Relaxed structures: HfZr2V2N5

One point defect at a time was put into HfZr2V2N5: N vacancy (next to 3 Hf and 3 V); Hf-on-Zr antisite. The perfect cell has 40 atoms. Its lattice was held, and the atoms relaxed.

A neutral N vacancy (next to 3 Hf and 3 V) in HfZr2V2N5 (R-3m), 40-atom cell, spin-polarized, relaxed in r2SCAN (doubtful):
{"group": "R3m", "cell": {"a": 6.291, "c": 37.274}, "sites": [["Hf", "3a", 0, 0, 0.4993], ["Hf", "9b", 0.1683, 0.3367, 0.8333], ["N", "3a", 0, 0, 0.1992], ["N", "3a", 0, 0, 0.4058], ["N", "3a", 0, 0, 0.596], ["N", "3a", 0, 0, 0.9996], ["N", "9b", 0.0003, 0.5001, 0.1997], ["N", "9b", 0.0009, 0.5005, 0.8], ["N", "9b", 0.0048, 0.5024, 0.4054], ["N", "9b", 0.1667, 0.3334, 0.3334], ["N", "9b", 0.1668, 0.3337, 0.9291], ["V", "3a", 0, 0, 0.0994], ["V", "3a", 0, 0, 0.9], ["V", "9b", 0.0052, 0.5026, 0.1002], ["V", "9b", 0.1667, 0.3333, 0.2321], ["Zr", "3a", 0, 0, 0.297], ["Zr", "3a", 0, 0, 0.7035], ["Zr", "9b", 0.0032, 0.5016, 0.7036], ["Zr", "9b", 0.167, 0.3339, 0.6302]]}

A neutral N vacancy (next to 3 Hf and 3 V) in HfZr2V2N5 (R-3m), 40-atom cell, spin-polarized, relaxed in PBEsol (doubtful):
{"group": "R3m", "cell": {"a": 6.228, "c": 37.137}, "sites": [["Hf", "3a", 0, 0, 0.9998], ["Hf", "9b", 0.0027, 0.5014, 0.0001], ["N", "3a", 0, 0, 0.0947], ["N", "3a", 0, 0, 0.3003], ["N", "3a", 0, 0, 0.5002], ["N", "3a", 0, 0, 0.9057], ["N", "9b", 0.0002, 0.5001, 0.9054], ["N", "9b", 0.0004, 0.5002, 0.2995], ["N", "9b", 0.0006, 0.5003, 0.4999], ["N", "9b", 0.0008, 0.5004, 0.7008], ["N", "9b", 0.1703, 0.3406, 0.4265], ["V", "3a", 0, 0, 0.3999], ["V", "3a", 0, 0, 0.601], ["V", "9b", 0.1672, 0.3343, 0.9343], ["V", "9b", 0.1754, 0.3509, 0.7333], ["Zr", "3a", 0, 0, 0.2033], ["Zr", "3a", 0, 0, 0.7959], ["Zr", "9b", 0.0002, 0.5001, 0.2033], ["Zr", "9b", 0.1687, 0.3373, 0.1298]]}

A neutral Hf-on-Zr antisite in HfZr2V2N5 (R-3m), 40-atom cell, spin-polarized, relaxed in r2SCAN (doubtful):
{"group": "R3m", "cell": {"a": 6.291, "c": 37.274}, "sites": [["Hf", "3a", 0, 0, 0.5], ["Hf", "3a", 0, 0, 0.7031], ["Hf", "9b", 0.1668, 0.3336, 0.8333], ["N", "3a", 0, 0, 0.1998], ["N", "3a", 0, 0, 0.4042], ["N", "3a", 0, 0, 0.5957], ["N", "3a", 0, 0, 0.8003], ["N", "3a", 0, 0, 0], ["N", "9b", 0.0003, 0.5002, 0.1997], ["N", "9b", 0.0012, 0.5006, 0.8001], ["N", "9b", 0.0048, 0.5024, 0.4037], ["N", "9b", 0.1669, 0.3337, 0.9291], ["N", "9b", 0.1687, 0.3373, 0.3338], ["V", "3a", 0, 0, 0.0993], ["V", "3a", 0, 0, 0.8995], ["V", "9b", 0.0004, 0.5002, 0.8997], ["V", "9b", 0.0009, 0.5004, 0.101], ["Zr", "3a", 0, 0, 0.2971], ["Zr", "9b", 0.0005, 0.5002, 0.7032], ["Zr", "9b", 0.1669, 0.3337, 0.6301]]}

A neutral Hf-on-Zr antisite in HfZr2V2N5 (R-3m), 40-atom cell, spin-polarized, relaxed in PBEsol (doubtful):
{"group": "R3m", "cell": {"a": 6.228, "c": 37.137}, "sites": [["Hf", "3a", 0, 0, 0.7953], ["Hf", "3a", 0, 0, 0.9977], ["Hf", "9b", 0.1668, 0.3337, 0.3342], ["N", "3a", 0, 0, 0.097], ["N", "3a", 0, 0, 0.3008], ["N", "3a", 0, 0, 0.5004], ["N", "3a", 0, 0, 0.7015], ["N", "3a", 0, 0, 0.9064], ["N", "9b", 0.0001, 0.5, 0.9047], ["N", "9b", 0.0022, 0.5011, 0.7005], ["N", "9b", 0.003, 0.5015, 0.299], ["N", "9b", 0.006, 0.503, 0.4995], ["N", "9b", 0.1695, 0.339, 0.4276], ["V", "3a", 0, 0, 0.4014], ["V", "3a", 0, 0, 0.6019], ["V", "9b", 0.1804, 0.3609, 0.9341], ["V", "9b", 0.1812, 0.3623, 0.7316], ["Zr", "3a", 0, 0, 0.2022], ["Zr", "9b", 0, 0.5, 0.2034], ["Zr", "9b", 0.1682, 0.3363, 0.1305]]}
